Computed properties of NaBiRu2O6 (R3)

NaBiRu2O6 was derived from NaBiTi2O6 (Cmm2) by replacing Ti by Zr, then replacing Zr by Ru, then relaxing it anew from a structure of space group R3.

Structure relaxed by PBE in the program VASP. Relaxed separately: the machine-learned potential MACE-MPA-0.

Computing times, on virtual CPUs of a shared server
Method | k-points | One run
PBE (VASP) | 6×6×6 | 2.8 min on 6 CPUs
MACE-MPA-0 | n/a | under 1 s on 1 CPU
One run is the wall time to compute the 10-atom cell from scratch, at fixed geometry with those k-points, plus any analysis of its bands, orbitals and charges, which differs between methods.

The density of states is a broadened average over interpolated bands, and can be 20% or more from the value at the Fermi level itself. PBE often misses the gap of magnetic compounds like this one. Bulk NaBiRu2O6 (R3) was computed with parallel spins. At its relaxed geometry under PBE, one antiparallel start ends about 70 meV per magnetic atom higher, and no other order was tried.

Property | PBE | MACE-MPA-0
Formation energy (eV/atom) | −1.102 | −1.242
Spin moment per atom (μB) | 0.38 | n/a
Volume per atom (Å³) | 12.02 | 12.06
Bulk modulus (GPa) | n/a | 123
Density of states at E_F (states/eV per atom) | 0.47 | n/a

It has no band gap in PBE, and the states at the Fermi level are mainly Ru d and O p.

At 0 K, MACE-MPA-0 finds no imaginary vibration in a supercell of 80 atoms.

{"space_group": "R3 (No. 146, hexagonal axes)", "abc_angstrom": [5.561, 5.561, 13.459], "angles": [90, 90, 120], "sites": [["O", "9b", 0.2488, 0.3364, 0.0874], ["O", "9b", 0.4302, 0.0185, 0.2468], ["Na", "3a", 0, 0, 0.2682], ["Ru", "3a", 0, 0, 0.0087], ["Ru", "3a", 0, 0, 0.5075], ["Bi", "3a", 0, 0, 0.7788]]}